Relaxed structures: PbTe

In PbTe, a fraction x of the Te atoms was replaced by Se. Every composition used one cell of 16 atoms with 8 of these sites, and the atoms and the lattice relaxed.

PbTe (Cmcm), relaxed in PBEsol (VASP):
{"group": "Cmcm", "cell": {"a": 4.492, "b": 7.728, "c": 7.81}, "sites": [["Pb", "4b", 0, 0.5, 0], ["Te", "4c", 0, 0.1658, 0.25]]}

PbTe (Cmcm), relaxed in r2SCAN-L (VASP):
{"group": "Cmcm", "cell": {"a": 4.55, "b": 7.88, "c": 7.944}, "sites": [["Pb", "4b", 0, 0.5, 0], ["Te", "4c", 0, 0.1667, 0.25]]}

Pb8Te7Se (Fmm2), relaxed in r2SCAN (GPAW):
{"group": "Fmm2", "cell": {"a": 8.99, "b": 15.757, "c": 15.581}, "sites": [["Pb", "8c", 0, 0.1212, 0.1194], ["Pb", "8c", 0, 0.126, 0.626], ["Pb", "16e", 0.241, 0.1231, 0.8771], ["Se", "4a", 0, 0, 0.9585], ["Te", "4a", 0, 0, 0.459], ["Te", "8b", 0.25, 0.25, 0.0414], ["Te", "8c", 0, 0.2431, 0.2919], ["Te", "8d", 0.2493, 0, 0.7083]]}

Pb2TeSe (Pmma), relaxed in PBEsol (VASP):
{"group": "Pmma", "cell": {"a": 7.703, "b": 4.349, "c": 7.508}, "sites": [["Pb", "2b", 0, 0.5, 0], ["Pb", "2c", 0, 0, 0.5], ["Se", "2f", 0.25, 0.5, 0.334], ["Te", "2e", 0.25, 0, 0.8339]]}

Pb2TeSe (Pmma), relaxed in r2SCAN (GPAW):
{"group": "Pmma", "cell": {"a": 7.758, "b": 4.41, "c": 7.612}, "sites": [["Pb", "2b", 0, 0.5, 0], ["Pb", "2c", 0, 0, 0.5], ["Se", "2f", 0.25, 0.5, 0.334], ["Te", "2e", 0.25, 0, 0.8339]]}

Pb2TeSe (Pmma), relaxed in r2SCAN-L (VASP):
{"group": "Pmma", "cell": {"a": 7.781, "b": 4.427, "c": 7.657}, "sites": [["Pb", "2b", 0, 0.5, 0], ["Pb", "2c", 0, 0, 0.5], ["Se", "2f", 0.25, 0.5, 0.3338], ["Te", "2e", 0.25, 0, 0.8336]]}

Pb4TeSe3 (C2/m), unstable to distortion according to a learned potential, relaxed in PBEsol (VASP):
{"group": "C2/m", "cell": {"a": 14.779, "b": 8.547, "c": 10.594, "beta": 134.2}, "sites": [["Pb", "2c", 0, 0, 0.5], ["Pb", "2d", 0, 0.5, 0.5], ["Pb", "4f", 0.25, 0.25, 0.5], ["Pb", "4g", 0, 0.2299, 0], ["Pb", "4i", 0.2491, 0, 0.01], ["Se", "4i", 0.2158, 0, 0.2654], ["Se", "8j", 0.0419, 0.2485, 0.7503], ["Te", "4i", 0.2004, 0.5, 0.2344]]}

Pb4TeSe3 (C2/m), unstable to distortion according to a learned potential, relaxed in r2SCAN (GPAW):
{"group": "C2/m", "cell": {"a": 14.997, "b": 8.656, "c": 10.712, "beta": 134.4}, "sites": [["Pb", "2c", 0, 0, 0.5], ["Pb", "2d", 0, 0.5, 0.5], ["Pb", "4f", 0.25, 0.25, 0.5], ["Pb", "4g", 0, 0.2314, 0], ["Pb", "4i", 0.2493, 0, 0.0095], ["Se", "4i", 0.2156, 0, 0.2649], ["Se", "8j", 0.0418, 0.2484, 0.7502], ["Te", "4i", 0.201, 0.5, 0.2353]]}

PbSe (Cmcm), relaxed in PBEsol (VASP):
{"group": "Cmcm", "cell": {"a": 4.226, "b": 7.273, "c": 7.479}, "sites": [["Pb", "4b", 0, 0.5, 0], ["Se", "4c", 0, 0.1658, 0.25]]}

PbSe (Cmcm), relaxed in r2SCAN (GPAW):
{"group": "Cmcm", "cell": {"a": 4.265, "b": 7.385, "c": 7.557}, "sites": [["Pb", "4b", 0, 0.5, 0], ["Se", "4c", 0, 0.1667, 0.25]]}

PbSe (Cmcm), relaxed in r2SCAN-L (VASP):
{"group": "Cmcm", "cell": {"a": 4.284, "b": 7.416, "c": 7.581}, "sites": [["Pb", "4b", 0, 0.5, 0], ["Se", "4c", 0, 0.1667, 0.25]]}
